Relaxed structures: PrVO3

In PrVO3, every Pr atom was replaced by La or Lu. Each began in the structure of PrVO3, and the atoms and the lattice relaxed within its symmetry.

LuVO3 (Pm-3m), spin-polarized, unstable to distortion according to a learned potential, relaxed in PBEsol:
{"group": "Pm-3m", "cell": {"a": 3.753}, "sites": [["Lu", "1a", 0, 0, 0], ["O", "3c", 0, 0.5, 0.5], ["V", "1b", 0.5, 0.5, 0.5]]}

LuVO3 (Pm-3m), held on the lattice of PrVO3, spin-polarized, relaxed in PBEsol:
{"group": "Pm-3m", "cell": {"a": 3.802}, "sites": [["Lu", "1a", 0, 0, 0], ["O", "3c", 0, 0.5, 0.5], ["V", "1b", 0.5, 0.5, 0.5]]}
